Crystal record: Tb3Fe3Zn (Cmcm)

The starting structure is that of Sm3Co3Ga (Cmcm), with Sm replaced by Tb, Co replaced by Fe, and Ga replaced by Zn.

Method
VASP relaxed the atoms and the lattice in PBE, with PBE PAW potentials (Fe_pv, Zn, Tb_3), a 520 eV cutoff, Gaussian smearing of 0.1 eV and 7×7×2 k-points along the computed cell's own vectors. The spins are collinear and spin–orbit coupling is left out, so no moment has an orbital part. An atom's moment is the part within a sphere round it, so the atoms' moments needn't add up to the cell's. In a test, such moments on V to Ni lay typically 0.2 to 0.4 μB from measured ordered moments. In a test, a search of spin orders like the one below ended with antiparallel spins for three in four known antiferromagnets, and with parallel ones for seven in eight ferromagnets.

Computing times, on virtual CPUs of a shared Intel Xeon server
Method | k-points | Work | Runs | Total CPU time
PBE (VASP) | 7×7×2 | 1 cell of 14 atoms, relaxed | 8 | 28 h
A total includes any relaxation, mostly from another method's geometry, and further runs for band edges, spin states, other properties or references, whose cells and meshes can differ.

The 4f electrons of Tb are frozen in the core, as in Tb³⁺, so no computed moment includes theirs. By Hund's rules the free ion has 9 μB, from spin and orbit together, and a crystal's field can lower that. The PBE formation energy is against the pure elements, each relaxed by the same method, and has no fitted corrections. In a test on known compounds, such values lay typically 0.05 eV per atom from measured enthalpies, and over 0.18 in one case of ten. It doesn't show whether the crystal is stable against other compounds.

Results
Property | Method and value
Net spin moment of the 14-atom cell, without the 4f electrons of Tb | PBE gives 6.77 μB
Formation energy | PBE gives −0.058 eV/atom
Volume | PBE gives 19.41 Å³ per atom

In PBE the state given has parallel spins, and no gap or one of under 0.1 eV. Its spins started with sizes of 3 μB on Fe. The crystal was first relaxed from a start with parallel spins, and two other patterns of signs were then tried at that geometry. The first state is the one given. The nearest other had antiparallel spins that cancel, and lay within 1 meV per atom of Fe of it, above or below. So small a difference leaves the true order open. The relaxation kept the symmetry of the atoms and their starting spins. Any distortions of under 0.02 Å were then averaged out.

Structure
The crystal is orthorhombic (Cmcm). Its 14-atom cell in fractional coordinates:
a, b, c = 5.457, 5.457, 12.702 Å; α, β, γ = 90°, 90°, 134.08°
Fe 0.0773 0.9227 0.9054
Fe 0.9227 0.0773 0.0946
Fe 0.0773 0.9227 0.5946
Fe 0.9227 0.0773 0.4054
Fe 0.189 0.811 0.75
Fe 0.811 0.189 0.25
Zn 0.5 0.5 0
Zn 0.5 0.5 0.5
Tb 0.7879 0.2121 0.8956
Tb 0.2121 0.7879 0.1044
Tb 0.7879 0.2121 0.6044
Tb 0.2121 0.7879 0.3956
Tb 0.4974 0.5026 0.75
Tb 0.5026 0.4974 0.25

Spin moments in μB, without the 4f electrons of Tb, in the same order of atoms:
PBE: 1.57 1.57 1.57 1.57 1.27 1.27 −0.06 −0.06 −0.21 −0.21 −0.21 −0.21 −0.30 −0.30